HfIrGe (P63mc)

The starting structure is a calculated one from the Open Quantum Materials Database.

Method
Structure relaxed by r2SCAN in our DFT code. Also run on that structure: the hybrid HSE06 (our DFT code). Relaxed separately: PBEsol (our DFT code) and the machine-learned potential PET-OMat-S.

Computing times, on virtual CPUs of a shared AMD EPYC server
Method | k-points | One run
r2SCAN (our DFT code) | 11×11×6 | 70 s on 1 CPU
r2SCAN (VASP) | 11×11×6 | not given
PBEsol (our DFT code) | 11×11×6 | 55 s on 1 CPU
MS-B86bl (VASP) | 11×11×6 | not given
r2SCAN+SOC (our DFT code) | 11×11×6 | 1.7 min on 2 CPUs
HSE06 (our DFT code) | 10×10×6 | 2.2 min on 8 CPUs
PET-OMat-S | n/a | under 1 s on 1 CPU
One run is the wall time to compute the 6-atom cell from scratch, at fixed geometry with those k-points, plus any analysis of its bands, orbitals and charges, which differs between methods.

HSE06 tends to make a metal's bands too wide and its moments too large, so a GGA is often nearer to measurement. The density of states is a broadened average over interpolated bands, and can be 20% or more from the value at the Fermi level itself.

Structure
The crystal is hexagonal (P63mc). Its primitive cell in POSCAR format:
HfIrGe
1.0
4.2487 0 0
-2.1243 3.6795 0
0 0 6.5885
Ge Hf Ir
2 2 2
Direct
0.3333 0.6667 0.7761
0.6667 0.3333 0.2761
0 0 0.9997
0 0 0.4997
0.3333 0.6667 0.1813
0.6667 0.3333 0.6813

Properties
Property | Method and value
Formation energy (eV/atom) | r2SCAN gives −0.809, PBEsol gives −0.764, PET-OMat-S gives −0.764
Volume per atom (Å³) | r2SCAN gives 17.17, PBEsol gives 16.85, PET-OMat-S gives 17.36
Bulk modulus (GPa) | PBEsol gives 177, PET-OMat-S gives 156
Density of states at E_F (states/eV per atom) | r2SCAN gives 0.57, HSE06 gives 0.49, PBEsol gives 0.61
Shear modulus (GPa) | PBEsol gives 54, PET-OMat-S gives 49
Debye temperature from elasticity (K) | PBEsol gives 251, PET-OMat-S gives 242
Highest phonon at Γ (cm⁻¹) | PBEsol gives 233, PET-OMat-S gives 224

It has no band gap in r2SCAN, and the states at the Fermi level are mainly Hf d and Ir d. It has none in HSE06 either.

Experiment
A sample of this composition has been made, with a cell that fits Pnma (Meena et al., 2025).

Stability
At 0 K, PBEsol finds no imaginary vibration at the zone centre.